Trigonal Pb3Zn3S4Te2 from first principles

This crystal was modelled from Mg3Zn3S4Te2 (P3m1; itself made from ZnS by substitution) by replacing Mg by Pb.

r2SCAN: meta-GGA DFT (VASP), gave the structure
HSE06: hybrid DFT (VASP), relaxed for itself
PBEsol: plane-wave DFT (VASP), relaxed for itself

Computing times, on virtual CPUs of a shared Intel Xeon server
Method | k-points | One run
r2SCAN (VASP) | 7×7×1 | not given
r2SCAN (GPAW) | 7×7×1 | 2.7 min on 8 CPUs
PBEsol (VASP) | 7×7×1 | not given
HSE06 (VASP) | 4×4×1 | not given
One run is the wall time to compute the 12-atom cell from scratch, at fixed geometry with those k-points, plus any analysis of its bands, orbitals and charges, which differs between methods. Semilocal runs correct the energies, forces and stresses of HSE06 (VASP) for a coarse k-mesh, and a single run's time leaves them out.

The cell's proportions changed by 23% as it relaxed. A machine-learned potential finds that this structure, once disturbed, distorts and gains at least 46 meV per atom. Spin-orbit coupling is left out of the properties listed below, though the crystal holds Pb and Te. The formation energy's elemental references include the S8 molecule. The HSE06 k-mesh is coarse, which can put its gap about 0.1 eV off.

data_Pb3Zn3S4Te2
_symmetry_space_group_name_H-M 'P3m1'
_symmetry_Int_Tables_number 156
_cell_length_a 3.999
_cell_length_b 3.999
_cell_length_c 24.922
_cell_angle_alpha 90
_cell_angle_beta 90
_cell_angle_gamma 120
loop_
_atom_site_label
_atom_site_fract_x
_atom_site_fract_y
_atom_site_fract_z
Pb1 0.6667 0.3333 0.6839
Pb2 0 0 0.4639
Pb3 0 0 0.0286
S1 0.6667 0.3333 0.4064
S2 0.6667 0.3333 0.8206
S3 0.3333 0.6667 0.2865
S4 0 0 0.1647
Zn1 0.3333 0.6667 0.8409
Zn2 0.6667 0.3333 0.3052
Zn3 0.3333 0.6667 0.186
Te1 0.3333 0.6667 0.9543
Te2 0 0 0.609

At 0 K, PBEsol finds a vibration that is very soft or unstable.

Method | Band gap (eV) | Formation energy (eV/atom) | Volume per atom (Å³) | Harmonic-mean electron mass (m_e)
r2SCAN | 0.18 | −0.548 | 28.76 | n/a
HSE06 | 0.64 | −0.509 | 29.20 | 0.975
PBEsol | 0.00 | −0.396 | 27.70 | n/a

The hybrid LC-ωPBE in the program VASP has no result, as it failed a test of convergence.